Monoclinic BaLaBiI8 from first principles

This crystal was built from BaLa2Cl8 (C2/m) by replacing 50% of the La by Bi in an ordered pattern, then replacing Cl by I.

GPAW relaxed the cell in PBEsol, with GPAW's PBE PAW data sets, plane waves to 500 eV, Gaussian smearing of 0.02 eV. That geometry also served for the hybrid PBEsol0 (VASP). A copy was also relaxed with the machine-learned potential MACE-MPA-0.

Computing times, on virtual CPUs of a shared server
Method | k-points | One run
PBEsol (GPAW) | 3×3×4 | 6 min on 6 CPUs
LAK (VASP) | 3×3×4 | not given
PBEsol0 (VASP) | 2×2×2 | not given
MACE-MPA-0 | n/a | under 1 s on 1 CPU
One run is the wall time to compute the 11-atom cell from scratch, at fixed geometry with those k-points, plus any analysis of its bands, orbitals and charges, which differs between methods.

A machine-learned potential finds that this structure, once disturbed, distorts and gains at least 78 meV per atom. The PBEsol0 k-mesh misses a band edge, which was reached by a step of 0.09 eV along the PBEsol bands. Spin-orbit coupling is left out of the properties listed below, though the crystal holds Bi and I. The formation energy's elemental references include the I2 molecule. In PBEsol, the conduction edge lies off the points of symmetry and was only roughly located, which at times puts the electron mass 10% or more off.

Monoclinic, C2 (No. 5), with a = 9.764 Å, b = 14.251 Å, c = 6.178 Å, β = 105.0°
I 4c (0.190, 0.1315, 0.579), 4c (0.308, 0.3722, 0.424), 4c (0.118, 0.4993, 0.810), 2a (0, 0.7542, 0), 2a (0, 0.2436, 0)
Ba 2a (0, 0.9984, 0)
Bi 2b (0, 0.3166, 1/2)
La 2b (0, 0.6813, 1/2)

La has 8 I at 3.25 to 3.27 Å; Bi has 8 I at 3.19 to 3.26 Å.

Band gap (eV): PBEsol gives 1.16, PBEsol0 gives 2.48
Formation energy (eV/atom): PBEsol gives −1.369, MACE-MPA-0 gives −1.294
Volume per atom (Å³): PBEsol gives 37.74, MACE-MPA-0 gives 40.87
Harmonic-mean electron mass (m_e): PBEsol gives 0.486
Harmonic-mean hole mass (m_e): PBEsol gives 0.81

In PBEsol the gap is indirect; the valence edge is mainly I p; the conduction edge is mainly Bi p and I p.

At 0 K, MACE-MPA-0 finds it unstable, with imaginary vibration at the zone centre (down to 41i cm⁻¹).